Relaxed structures: Mg4Se2I3Br

In Mg4Se2I3Br, every Se atom was replaced by S or Te. Each began in the structure of Mg4Se2I3Br, and the atoms and the lattice relaxed within its symmetry.

Mg4Se2I3Br (Cm), relaxed in optB86b-vdW (VASP):
{"group": "Cm", "cell": {"a": 21.108, "b": 3.983, "c": 6.884, "beta": 108.98}, "sites": [["Br", "2a", 0.3466, 0, 0.0129], ["I", "2a", 0.1635, 0.5, 0.9952], ["I", "2a", 0.1638, 0, 0.4979], ["I", "2a", 0.3345, 0.5, 0.5019], ["Mg", "2a", 0.076, 0, 0.741], ["Mg", "2a", 0.0772, 0.5, 0.2453], ["Mg", "2a", 0.4198, 0.5, 0.248], ["Mg", "2a", 0.4211, 0, 0.7599], ["Se", "2a", 0.4981, 0, 0.498], ["Se", "2a", 0.4992, 0.5, 0.9997]]}

Mg4Se2I3Br (Cm), relaxed in r2SCAN+D3(BJ)-ATM (our DFT code):
{"group": "Cm", "cell": {"a": 21.262, "b": 3.977, "c": 6.873, "beta": 108.82}, "sites": [["Br", "2a", 0.3493, 0, 0.0155], ["I", "2a", 0.1613, 0.5, 0.9935], ["I", "2a", 0.1616, 0, 0.4955], ["I", "2a", 0.3364, 0.5, 0.5034], ["Mg", "2a", 0.0751, 0, 0.7405], ["Mg", "2a", 0.076, 0.5, 0.2441], ["Mg", "2a", 0.421, 0.5, 0.2493], ["Mg", "2a", 0.422, 0, 0.7604], ["Se", "2a", 0.4982, 0, 0.4983], ["Se", "2a", 0.4992, 0.5, 0.9993]]}

Mg4Se2I3Br (Cm), relaxed in HSE06+D3(BJ) (our DFT code):
{"group": "Cm", "cell": {"a": 20.665, "b": 3.917, "c": 6.769, "beta": 109.07}, "sites": [["Br", "2a", 0.1549, 0.5, 0.9887], ["I", "2a", 0.1666, 0, 0.4991], ["I", "2a", 0.3349, 0.5, 0.5005], ["I", "2a", 0.3351, 0, 0.0036], ["Mg", "2a", 0.0792, 0.5, 0.2404], ["Mg", "2a", 0.0808, 0, 0.7527], ["Mg", "2a", 0.4224, 0, 0.7542], ["Mg", "2a", 0.4237, 0.5, 0.2586], ["Se", "2a", 0.0007, 0, 0], ["Se", "2a", 0.0019, 0.5, 0.5022]]}

Mg4Se2I3Br (Cm), relaxed in PBEsol+D3 (SIESTA):
{"group": "Cm", "cell": {"a": 20.675, "b": 3.949, "c": 6.823, "beta": 109.25}, "sites": [["Br", "2a", 0.1579, 0.5, 0.992], ["I", "2a", 0.1688, 0, 0.501], ["I", "2a", 0.3322, 0.5, 0.4972], ["I", "2a", 0.3325, 0, 0.0016], ["Mg", "2a", 0.0804, 0.5, 0.2415], ["Mg", "2a", 0.0823, 0, 0.7542], ["Mg", "2a", 0.4208, 0, 0.7527], ["Mg", "2a", 0.4224, 0.5, 0.2575], ["Se", "2a", 0.0006, 0, 0.9996], ["Se", "2a", 0.0021, 0.5, 0.5028]]}

Mg4S2I3Br (Cm), relaxed in rVV10 (our DFT code):
{"group": "Cm", "cell": {"a": 20.899, "b": 3.933, "c": 6.792, "beta": 108.9}, "sites": [["Br", "2a", 0.3476, 0, 0.0139], ["I", "2a", 0.1631, 0.5, 0.995], ["I", "2a", 0.1632, 0, 0.4974], ["I", "2a", 0.3349, 0.5, 0.5019], ["Mg", "2a", 0.0724, 0, 0.7379], ["Mg", "2a", 0.0735, 0.5, 0.2418], ["Mg", "2a", 0.4234, 0.5, 0.2517], ["Mg", "2a", 0.4247, 0, 0.7626], ["S", "2a", 0.4983, 0, 0.4983], ["S", "2a", 0.4989, 0.5, 0.9994]]}

Mg4S2I3Br (Cm), relaxed in r2SCAN+D3(BJ)-ATM (our DFT code):
{"group": "Cm", "cell": {"a": 20.991, "b": 3.892, "c": 6.722, "beta": 108.56}, "sites": [["Br", "2a", 0.3512, 0, 0.018], ["I", "2a", 0.16, 0.5, 0.9917], ["I", "2a", 0.16, 0, 0.4933], ["I", "2a", 0.3375, 0.5, 0.5051], ["Mg", "2a", 0.0712, 0, 0.7368], ["Mg", "2a", 0.072, 0.5, 0.2396], ["Mg", "2a", 0.425, 0.5, 0.2542], ["Mg", "2a", 0.4259, 0, 0.7636], ["S", "2a", 0.4983, 0, 0.4986], ["S", "2a", 0.499, 0.5, 0.999]]}

Mg4S2I3Br (Cm), relaxed in HSE06+D3(BJ) (our DFT code):
{"group": "Cm", "cell": {"a": 20.402, "b": 3.835, "c": 6.624, "beta": 108.86}, "sites": [["Br", "2a", 0.3471, 0, 0.0136], ["I", "2a", 0.1634, 0, 0.4974], ["I", "2a", 0.1635, 0.5, 0.9949], ["I", "2a", 0.3346, 0.5, 0.5023], ["Mg", "2a", 0.0723, 0, 0.7377], ["Mg", "2a", 0.0733, 0.5, 0.2411], ["Mg", "2a", 0.4235, 0.5, 0.2525], ["Mg", "2a", 0.4249, 0, 0.7629], ["S", "2a", 0.4982, 0, 0.4982], ["S", "2a", 0.4991, 0.5, 0.9995]]}

Mg4S2I3Br (Cm), relaxed in PBEsol+D3 (SIESTA):
{"group": "Cm", "cell": {"a": 20.405, "b": 3.869, "c": 6.683, "beta": 109.07}, "sites": [["Br", "2a", 0.1556, 0.5, 0.9896], ["I", "2a", 0.1674, 0, 0.4993], ["I", "2a", 0.3341, 0, 0.0031], ["I", "2a", 0.3342, 0.5, 0.4995], ["Mg", "2a", 0.076, 0.5, 0.2382], ["Mg", "2a", 0.0779, 0, 0.7491], ["Mg", "2a", 0.4253, 0, 0.7577], ["Mg", "2a", 0.4267, 0.5, 0.2611], ["S", "2a", 0.0008, 0, 0], ["S", "2a", 0.002, 0.5, 0.5024]]}

Mg4Te2I3Br (Cm), relaxed in rVV10 (our DFT code):
{"group": "Cm", "cell": {"a": 21.608, "b": 4.183, "c": 7.233, "beta": 109.52}, "sites": [["Br", "2a", 0.3418, 0, 0.6766], ["I", "2a", 0.1675, 0.5, 0.3354], ["I", "2a", 0.1681, 0, 0.8326], ["I", "2a", 0.3311, 0.5, 0.1648], ["Mg", "2a", 0.084, 0, 0.4195], ["Mg", "2a", 0.0857, 0.5, 0.9163], ["Mg", "2a", 0.4114, 0.5, 0.5852], ["Mg", "2a", 0.413, 0, 0.0726], ["Te", "2a", 0.498, 0, 0.4985], ["Te", "2a", 0.4994, 0.5, 0.9986]]}

Mg4Te2I3Br (Cm), relaxed in optB86b-vdW (VASP):
{"group": "Cm", "cell": {"a": 21.58, "b": 4.139, "c": 7.157, "beta": 109.35}, "sites": [["Br", "2a", 0.3432, 0, 0.6778], ["I", "2a", 0.1661, 0.5, 0.334], ["I", "2a", 0.1667, 0, 0.8317], ["I", "2a", 0.3324, 0.5, 0.1656], ["Mg", "2a", 0.0832, 0, 0.4187], ["Mg", "2a", 0.0846, 0.5, 0.9155], ["Mg", "2a", 0.4124, 0.5, 0.5857], ["Mg", "2a", 0.4139, 0, 0.0739], ["Te", "2a", 0.4979, 0, 0.4982], ["Te", "2a", 0.4996, 0.5, 0.9989]]}

Mg4Te2I3Br (Cm), relaxed in r2SCAN+D3(BJ)-ATM (our DFT code):
{"group": "Cm", "cell": {"a": 21.737, "b": 4.134, "c": 7.148, "beta": 109.2}, "sites": [["Br", "2a", 0.3458, 0, 0.68], ["I", "2a", 0.164, 0.5, 0.3317], ["I", "2a", 0.1645, 0, 0.83], ["I", "2a", 0.3341, 0.5, 0.1674], ["Mg", "2a", 0.0823, 0, 0.4176], ["Mg", "2a", 0.0834, 0.5, 0.9146], ["Mg", "2a", 0.4137, 0.5, 0.5867], ["Mg", "2a", 0.4147, 0, 0.0748], ["Te", "2a", 0.498, 0, 0.498], ["Te", "2a", 0.4994, 0.5, 0.9991]]}

Mg4Te2I3Br (Cm), relaxed in HSE06+D3(BJ) (our DFT code):
{"group": "Cm", "cell": {"a": 21.119, "b": 4.065, "c": 7.029, "beta": 109.42}, "sites": [["Br", "2a", 0.3416, 0, 0.6763], ["I", "2a", 0.1675, 0.5, 0.3359], ["I", "2a", 0.1681, 0, 0.8326], ["I", "2a", 0.3312, 0.5, 0.1643], ["Mg", "2a", 0.0836, 0, 0.419], ["Mg", "2a", 0.0853, 0.5, 0.9163], ["Mg", "2a", 0.4116, 0.5, 0.5851], ["Mg", "2a", 0.4135, 0, 0.0734], ["Te", "2a", 0.4978, 0, 0.4983], ["Te", "2a", 0.4997, 0.5, 0.9988]]}

Mg4Te2I3Br (Cm), relaxed in PBEsol+D3 (SIESTA):
{"group": "Cm", "cell": {"a": 21.079, "b": 4.093, "c": 7.078, "beta": 109.53}, "sites": [["Br", "2a", 0.3384, 0, 0.6741], ["I", "2a", 0.1703, 0.5, 0.3391], ["I", "2a", 0.1711, 0, 0.8341], ["I", "2a", 0.3287, 0.5, 0.1615], ["Mg", "2a", 0.0844, 0, 0.4193], ["Mg", "2a", 0.0871, 0.5, 0.9178], ["Mg", "2a", 0.4099, 0.5, 0.5838], ["Mg", "2a", 0.4127, 0, 0.0732], ["Te", "2a", 0.4975, 0, 0.499], ["Te", "2a", 0.4998, 0.5, 0.998]]}

Mg4S2I3Br (Cm), held on the lattice of Mg4Se2I3Br, relaxed in r2SCAN+D3(BJ) (our DFT code):
{"group": "Cm", "cell": {"a": 21.161, "b": 3.971, "c": 6.863, "beta": 108.89}, "sites": [["Br", "2a", 0.3537, 0, 0.02], ["I", "2a", 0.1571, 0.5, 0.9899], ["I", "2a", 0.1577, 0, 0.4916], ["I", "2a", 0.3401, 0.5, 0.5068], ["Mg", "2a", 0.0703, 0, 0.7357], ["Mg", "2a", 0.0713, 0.5, 0.2398], ["Mg", "2a", 0.4258, 0.5, 0.2539], ["Mg", "2a", 0.4266, 0, 0.7649], ["S", "2a", 0.4984, 0, 0.4985], ["S", "2a", 0.4989, 0.5, 0.999]]}

Mg4S2I3Br (Cm), held on the lattice of Mg4Se2I3Br, relaxed in rVV10 (our DFT code):
{"group": "Cm", "cell": {"a": 21.171, "b": 4.025, "c": 6.956, "beta": 109.17}, "sites": [["Br", "2a", 0.351, 0, 0.0172], ["I", "2a", 0.1594, 0.5, 0.9923], ["I", "2a", 0.1602, 0, 0.4945], ["I", "2a", 0.338, 0.5, 0.5042], ["Mg", "2a", 0.0713, 0, 0.7364], ["Mg", "2a", 0.0725, 0.5, 0.2417], ["Mg", "2a", 0.4246, 0.5, 0.2518], ["Mg", "2a", 0.4255, 0, 0.7644], ["S", "2a", 0.4985, 0, 0.4983], ["S", "2a", 0.4987, 0.5, 0.9992]]}

Mg4S2I3Br (Cm), held on the lattice of Mg4Se2I3Br, relaxed in r2SCAN+D3(BJ)-ATM (our DFT code):
{"group": "Cm", "cell": {"a": 21.261, "b": 3.977, "c": 6.873, "beta": 108.83}, "sites": [["Br", "2a", 0.1454, 0.5, 0.9791], ["I", "2a", 0.1591, 0, 0.4926], ["I", "2a", 0.3432, 0.5, 0.5093], ["I", "2a", 0.3437, 0, 0.0108], ["Mg", "2a", 0.073, 0.5, 0.2349], ["Mg", "2a", 0.0737, 0, 0.7457], ["Mg", "2a", 0.4291, 0, 0.7607], ["Mg", "2a", 0.43, 0.5, 0.2645], ["S", "2a", 0.0011, 0, 0.0011], ["S", "2a", 0.0016, 0.5, 0.5014]]}

Mg4S2I3Br (Cm), held on the lattice of Mg4Se2I3Br, relaxed in HSE06+D3(BJ) (our DFT code):
{"group": "Cm", "cell": {"a": 20.665, "b": 3.917, "c": 6.769, "beta": 109.06}, "sites": [["Br", "2a", 0.3504, 0, 0.0169], ["I", "2a", 0.16, 0.5, 0.9921], ["I", "2a", 0.1605, 0, 0.4943], ["I", "2a", 0.3377, 0.5, 0.5048], ["Mg", "2a", 0.0712, 0, 0.7362], ["Mg", "2a", 0.0723, 0.5, 0.2406], ["Mg", "2a", 0.4248, 0.5, 0.2529], ["Mg", "2a", 0.4259, 0, 0.7645], ["S", "2a", 0.4983, 0, 0.4982], ["S", "2a", 0.499, 0.5, 0.9994]]}

Mg4S2I3Br (Cm), held on the lattice of Mg4Se2I3Br, relaxed in PBEsol+D3 (SIESTA):
{"group": "Cm", "cell": {"a": 20.677, "b": 3.949, "c": 6.823, "beta": 109.23}, "sites": [["Br", "2a", 0.1521, 0.5, 0.9862], ["I", "2a", 0.1646, 0, 0.4972], ["I", "2a", 0.3371, 0.5, 0.5026], ["I", "2a", 0.3374, 0, 0.0057], ["Mg", "2a", 0.0751, 0.5, 0.2373], ["Mg", "2a", 0.0766, 0, 0.7482], ["Mg", "2a", 0.4264, 0, 0.7585], ["Mg", "2a", 0.4277, 0.5, 0.2621], ["S", "2a", 0.0009, 0, 0.0002], ["S", "2a", 0.0019, 0.5, 0.5021]]}
